Relaxed structures: Mg2GdAg

Hydrostatic pressure was applied to Mg2GdAg. The atoms and the lattice relaxed at each pressure.

Mg2GdAg (I4/mmm), spin-polarized, relaxed in vdW-DF2 (VASP):
{"group": "I4/mmm", "cell": {"a": 5.101, "c": 7.25}, "sites": [["Ag", "2b", 0, 0, 0.5], ["Gd", "2a", 0, 0, 0], ["Mg", "4d", 0, 0.5, 0.25]]}

Mg2GdAg (I4/mmm), at 1.5 GPa, spin-polarized, relaxed in PBEsol (our DFT code):
{"group": "I4/mmm", "cell": {"a": 4.89, "c": 6.954}, "sites": [["Ag", "2b", 0, 0, 0.5], ["Gd", "2a", 0, 0, 0], ["Mg", "4d", 0, 0.5, 0.25]]}

Mg2GdAg (I4/mmm), at 1.5 GPa, spin-polarized, relaxed in vdW-DF2 (VASP):
{"group": "I4/mmm", "cell": {"a": 5.044, "c": 7.168}, "sites": [["Ag", "2b", 0, 0, 0.5], ["Gd", "2a", 0, 0, 0], ["Mg", "4d", 0, 0.5, 0.25]]}

Mg2GdAg (I4/mmm), at 1.5 GPa, spin-polarized, relaxed in PBEsol+U (VASP):
{"group": "I4/mmm", "cell": {"a": 4.897, "c": 6.96}, "sites": [["Ag", "2b", 0, 0, 0.5], ["Gd", "2a", 0, 0, 0], ["Mg", "4d", 0, 0.5, 0.25]]}

Mg2GdAg (I4/mmm), at 1.5 GPa, spin-polarized, relaxed in r2SCAN (VASP):
{"group": "I4/mmm", "cell": {"a": 4.916, "c": 7.047}, "sites": [["Ag", "2b", 0, 0, 0.5], ["Gd", "2a", 0, 0, 0], ["Mg", "4d", 0, 0.5, 0.25]]}

Mg2GdAg (I4/mmm), at 1.5 GPa, spin-polarized, relaxed in HSE06 (our DFT code):
{"group": "I4/mmm", "cell": {"a": 4.965, "c": 7.064}, "sites": [["Ag", "2b", 0, 0, 0.5], ["Gd", "2a", 0, 0, 0], ["Mg", "4d", 0, 0.5, 0.25]]}

Mg2GdAg (I4/mmm), at 3 GPa, spin-polarized, relaxed in PBEsol (our DFT code):
{"group": "I4/mmm", "cell": {"a": 4.851, "c": 6.896}, "sites": [["Ag", "2b", 0, 0, 0.5], ["Gd", "2a", 0, 0, 0], ["Mg", "4d", 0, 0.5, 0.25]]}

Mg2GdAg (I4/mmm), at 3 GPa, spin-polarized, relaxed in vdW-DF2 (VASP):
{"group": "I4/mmm", "cell": {"a": 4.994, "c": 7.097}, "sites": [["Ag", "2b", 0, 0, 0.5], ["Gd", "2a", 0, 0, 0], ["Mg", "4d", 0, 0.5, 0.25]]}

Mg2GdAg (I4/mmm), at 3 GPa, spin-polarized, relaxed in PBEsol+U (VASP):
{"group": "I4/mmm", "cell": {"a": 4.858, "c": 6.903}, "sites": [["Ag", "2b", 0, 0, 0.5], ["Gd", "2a", 0, 0, 0], ["Mg", "4d", 0, 0.5, 0.25]]}

Mg2GdAg (I4/mmm), at 3 GPa, spin-polarized, relaxed in r2SCAN (VASP):
{"group": "I4/mmm", "cell": {"a": 4.88, "c": 6.981}, "sites": [["Ag", "2b", 0, 0, 0.5], ["Gd", "2a", 0, 0, 0], ["Mg", "4d", 0, 0.5, 0.25]]}

Mg2GdAg (I4/mmm), at 3 GPa, spin-polarized, relaxed in HSE06 (our DFT code):
{"group": "I4/mmm", "cell": {"a": 4.922, "c": 6.999}, "sites": [["Ag", "2b", 0, 0, 0.5], ["Gd", "2a", 0, 0, 0], ["Mg", "4d", 0, 0.5, 0.25]]}

Mg2GdAg (I4/mmm), at 4.5 GPa, spin-polarized, relaxed in PBEsol (our DFT code):
{"group": "I4/mmm", "cell": {"a": 4.816, "c": 6.844}, "sites": [["Ag", "2b", 0, 0, 0.5], ["Gd", "2a", 0, 0, 0], ["Mg", "4d", 0, 0.5, 0.25]]}

Mg2GdAg (I4/mmm), at 4.5 GPa, spin-polarized, relaxed in vdW-DF2 (VASP):
{"group": "I4/mmm", "cell": {"a": 4.952, "c": 7.034}, "sites": [["Ag", "2b", 0, 0, 0.5], ["Gd", "2a", 0, 0, 0], ["Mg", "4d", 0, 0.5, 0.25]]}

Mg2GdAg (I4/mmm), at 4.5 GPa, spin-polarized, relaxed in PBEsol+U (VASP):
{"group": "I4/mmm", "cell": {"a": 4.823, "c": 6.853}, "sites": [["Ag", "2b", 0, 0, 0.5], ["Gd", "2a", 0, 0, 0], ["Mg", "4d", 0, 0.5, 0.25]]}

Mg2GdAg (I4/mmm), at 4.5 GPa, spin-polarized, relaxed in r2SCAN (VASP):
{"group": "I4/mmm", "cell": {"a": 4.847, "c": 6.923}, "sites": [["Ag", "2b", 0, 0, 0.5], ["Gd", "2a", 0, 0, 0], ["Mg", "4d", 0, 0.5, 0.25]]}

Mg2GdAg (I4/mmm), at 4.5 GPa, spin-polarized, relaxed in HSE06 (our DFT code):
{"group": "I4/mmm", "cell": {"a": 4.884, "c": 6.943}, "sites": [["Ag", "2b", 0, 0, 0.5], ["Gd", "2a", 0, 0, 0], ["Mg", "4d", 0, 0.5, 0.25]]}
